Relaxed structures: KLaHfTiO6

Hydrostatic pressure was applied to KLaHfTiO6. The atoms and the lattice relaxed at each pressure.

KLaHfTiO6 (F-43m), at 2 GPa, relaxed in r2SCAN (VASP):
{"group": "F-43m", "cell": {"a": 7.97}, "sites": [["Hf", "4a", 0, 0, 0], ["K", "4d", 0.25, 0.25, 0.75], ["La", "4c", 0.25, 0.25, 0.25], ["O", "24f", 0, 0, 0.256], ["Ti", "4b", 0, 0, 0.5]]}

KLaHfTiO6 (F-43m), at 2 GPa, relaxed in PBEsol (VASP):
{"group": "F-43m", "cell": {"a": 7.939}, "sites": [["Hf", "4a", 0, 0, 0], ["K", "4d", 0.25, 0.25, 0.75], ["La", "4c", 0.25, 0.25, 0.25], ["O", "24f", 0, 0, 0.2563], ["Ti", "4b", 0, 0, 0.5]]}

KLaHfTiO6 (F-43m), at 4 GPa, relaxed in r2SCAN (VASP):
{"group": "F-43m", "cell": {"a": 7.944}, "sites": [["Hf", "4a", 0, 0, 0], ["K", "4d", 0.25, 0.25, 0.75], ["La", "4c", 0.25, 0.25, 0.25], ["O", "24f", 0, 0, 0.2561], ["Ti", "4b", 0, 0, 0.5]]}

KLaHfTiO6 (F-43m), at 4 GPa, relaxed in PBEsol (VASP):
{"group": "F-43m", "cell": {"a": 7.913}, "sites": [["Hf", "4a", 0, 0, 0], ["K", "4d", 0.25, 0.25, 0.75], ["La", "4c", 0.25, 0.25, 0.25], ["O", "24f", 0, 0, 0.2563], ["Ti", "4b", 0, 0, 0.5]]}

KLaHfTiO6 (F-43m), at 6 GPa, relaxed in r2SCAN (VASP):
{"group": "F-43m", "cell": {"a": 7.919}, "sites": [["Hf", "4a", 0, 0, 0], ["K", "4d", 0.25, 0.25, 0.75], ["La", "4c", 0.25, 0.25, 0.25], ["O", "24f", 0, 0, 0.2561], ["Ti", "4b", 0, 0, 0.5]]}

KLaHfTiO6 (F-43m), at 6 GPa, relaxed in PBEsol (VASP):
{"group": "F-43m", "cell": {"a": 7.888}, "sites": [["Hf", "4a", 0, 0, 0], ["K", "4d", 0.25, 0.25, 0.75], ["La", "4c", 0.25, 0.25, 0.25], ["O", "24f", 0, 0, 0.2564], ["Ti", "4b", 0, 0, 0.5]]}

KLaHfTiO6 (F-43m), at 8 GPa, relaxed in r2SCAN (VASP):
{"group": "F-43m", "cell": {"a": 7.895}, "sites": [["Hf", "4a", 0, 0, 0], ["K", "4d", 0.25, 0.25, 0.75], ["La", "4c", 0.25, 0.25, 0.25], ["O", "24f", 0, 0, 0.2561], ["Ti", "4b", 0, 0, 0.5]]}

KLaHfTiO6 (F-43m), at 8 GPa, relaxed in PBEsol (VASP):
{"group": "F-43m", "cell": {"a": 7.864}, "sites": [["Hf", "4a", 0, 0, 0], ["K", "4d", 0.25, 0.25, 0.75], ["La", "4c", 0.25, 0.25, 0.25], ["O", "24f", 0, 0, 0.2564], ["Ti", "4b", 0, 0, 0.5]]}
